Relaxed structures: InTe

A uniaxial stress strained InTe along [111]. Positive strain is tensile. The atoms and the rest of the lattice relaxed, so that the only stress is the imposed one.

InTe (Fm-3m), relaxed in BLYP (VASP):
{"group": "Fm-3m", "cell": {"a": 6.496}, "sites": [["In", "4a", 0, 0, 0], ["Te", "4b", 0, 0, 0.5]]}

InTe (Fm-3m), relaxed in N12 (VASP):
{"group": "Fm-3m", "cell": {"a": 6.189}, "sites": [["In", "4a", 0, 0, 0], ["Te", "4b", 0, 0, 0.5]]}

InTe (Fm-3m), relaxed in MS2 (VASP):
{"group": "Fm-3m", "cell": {"a": 6.155}, "sites": [["In", "4a", 0, 0, 0], ["Te", "4b", 0, 0, 0.5]]}

InTe (Fm-3m), -1% uniaxial strain along [111], relaxed in r2SCAN (our DFT code):
{"group": "R-3m", "cell": {"a": 4.42, "c": 10.68}, "sites": [["In", "3a", 0, 0, 0], ["Te", "3b", 0, 0, 0.5]]}

InTe (Fm-3m), -1% uniaxial strain along [111], relaxed in PBEsol (our DFT code):
{"group": "R-3m", "cell": {"a": 4.371, "c": 10.561}, "sites": [["In", "3a", 0, 0, 0], ["Te", "3b", 0, 0, 0.5]]}

InTe (Fm-3m), -1% uniaxial strain along [111], relaxed in N12 (VASP):
{"group": "R-3m", "cell": {"a": 4.391, "c": 10.612}, "sites": [["In", "3a", 0, 0, 0], ["Te", "3b", 0, 0, 0.5]]}

InTe (Fm-3m), -1% uniaxial strain along [111], relaxed in MS2 (VASP):
{"group": "R-3m", "cell": {"a": 4.368, "c": 10.554}, "sites": [["In", "3a", 0, 0, 0], ["Te", "3b", 0, 0, 0.5]]}

InTe (Fm-3m), -1% uniaxial strain along [111], relaxed in HSE06 (our DFT code):
{"group": "R-3m", "cell": {"a": 4.417, "c": 10.67}, "sites": [["In", "3a", 0, 0, 0], ["Te", "3b", 0, 0, 0.5]]}

InTe (Fm-3m), -1% uniaxial strain along [111], relaxed in HISS (our DFT code):
{"group": "R-3m", "cell": {"a": 4.4, "c": 10.632}, "sites": [["In", "3a", 0, 0, 0], ["Te", "3b", 0, 0, 0.5]]}

InTe (Fm-3m), -2% uniaxial strain along [111], relaxed in r2SCAN (our DFT code):
{"group": "R-3m", "cell": {"a": 4.436, "c": 10.572}, "sites": [["In", "3a", 0, 0, 0], ["Te", "3b", 0, 0, 0.5]]}

InTe (Fm-3m), -2% uniaxial strain along [111], relaxed in PBEsol (our DFT code):
{"group": "R-3m", "cell": {"a": 4.387, "c": 10.454}, "sites": [["In", "3a", 0, 0, 0], ["Te", "3b", 0, 0, 0.5]]}

InTe (Fm-3m), -2% uniaxial strain along [111], relaxed in N12 (VASP):
{"group": "R-3m", "cell": {"a": 4.407, "c": 10.505}, "sites": [["In", "3a", 0, 0, 0], ["Te", "3b", 0, 0, 0.5]]}

InTe (Fm-3m), -2% uniaxial strain along [111], relaxed in MS2 (VASP):
{"group": "R-3m", "cell": {"a": 4.384, "c": 10.447}, "sites": [["In", "3a", 0, 0, 0], ["Te", "3b", 0, 0, 0.5]]}

InTe (Fm-3m), -2% uniaxial strain along [111], relaxed in HSE06 (our DFT code):
{"group": "R-3m", "cell": {"a": 4.434, "c": 10.562}, "sites": [["In", "3a", 0, 0, 0], ["Te", "3b", 0, 0, 0.5]]}

InTe (Fm-3m), -2% uniaxial strain along [111], relaxed in HISS (our DFT code):
{"group": "R-3m", "cell": {"a": 4.417, "c": 10.524}, "sites": [["In", "3a", 0, 0, 0], ["Te", "3b", 0, 0, 0.5]]}

InTe (Fm-3m), -3% uniaxial strain along [111], relaxed in r2SCAN (our DFT code):
{"group": "R-3m", "cell": {"a": 4.452, "c": 10.465}, "sites": [["In", "3a", 0, 0, 0], ["Te", "3b", 0, 0, 0.5]]}

InTe (Fm-3m), -3% uniaxial strain along [111], relaxed in PBEsol (our DFT code):
{"group": "R-3m", "cell": {"a": 4.403, "c": 10.347}, "sites": [["In", "3a", 0, 0, 0], ["Te", "3b", 0, 0, 0.5]]}

InTe (Fm-3m), -3% uniaxial strain along [111], relaxed in BLYP (VASP):
{"group": "R-3m", "cell": {"a": 4.634, "c": 10.914}, "sites": [["In", "3a", 0, 0, 0], ["Te", "3b", 0, 0, 0.5]]}

InTe (Fm-3m), -3% uniaxial strain along [111], relaxed in N12 (VASP):
{"group": "R-3m", "cell": {"a": 4.423, "c": 10.398}, "sites": [["In", "3a", 0, 0, 0], ["Te", "3b", 0, 0, 0.5]]}

InTe (Fm-3m), -3% uniaxial strain along [111], relaxed in MS2 (VASP):
{"group": "R-3m", "cell": {"a": 4.401, "c": 10.341}, "sites": [["In", "3a", 0, 0, 0], ["Te", "3b", 0, 0, 0.5]]}

InTe (Fm-3m), -3% uniaxial strain along [111], relaxed in HSE06 (our DFT code):
{"group": "R-3m", "cell": {"a": 4.452, "c": 10.454}, "sites": [["In", "3a", 0, 0, 0], ["Te", "3b", 0, 0, 0.5]]}

InTe (Fm-3m), -3% uniaxial strain along [111], relaxed in HISS (our DFT code):
{"group": "R-3m", "cell": {"a": 4.435, "c": 10.417}, "sites": [["In", "3a", 0, 0, 0], ["Te", "3b", 0, 0, 0.5]]}

InTe (Fm-3m), -3% uniaxial strain along [111], other dimensions held, relaxed in r2SCAN (our DFT code):
{"group": "R-3m", "cell": {"a": 4.404, "c": 10.465}, "sites": [["In", "3a", 0, 0, 0], ["Te", "3b", 0, 0, 0.5]]}

InTe (Fm-3m), -3% uniaxial strain along [111], other dimensions held, relaxed in PBEsol (our DFT code):
{"group": "R-3m", "cell": {"a": 4.355, "c": 10.347}, "sites": [["In", "3a", 0, 0, 0], ["Te", "3b", 0, 0, 0.5]]}

InTe (Fm-3m), -3% uniaxial strain along [111], other dimensions held, relaxed in N12 (VASP):
{"group": "R-3m", "cell": {"a": 4.376, "c": 10.398}, "sites": [["In", "3a", 0, 0, 0], ["Te", "3b", 0, 0, 0.5]]}

InTe (Fm-3m), -3% uniaxial strain along [111], other dimensions held, relaxed in MS2 (VASP):
{"group": "R-3m", "cell": {"a": 4.352, "c": 10.341}, "sites": [["In", "3a", 0, 0, 0], ["Te", "3b", 0, 0, 0.5]]}

InTe (Fm-3m), -3% uniaxial strain along [111], other dimensions held, relaxed in HSE06 (our DFT code):
{"group": "R-3m", "cell": {"a": 4.4, "c": 10.454}, "sites": [["In", "3a", 0, 0, 0], ["Te", "3b", 0, 0, 0.5]]}

InTe (Fm-3m), -3% uniaxial strain along [111], other dimensions held, relaxed in HISS (our DFT code):
{"group": "R-3m", "cell": {"a": 4.384, "c": 10.417}, "sites": [["In", "3a", 0, 0, 0], ["Te", "3b", 0, 0, 0.5]]}
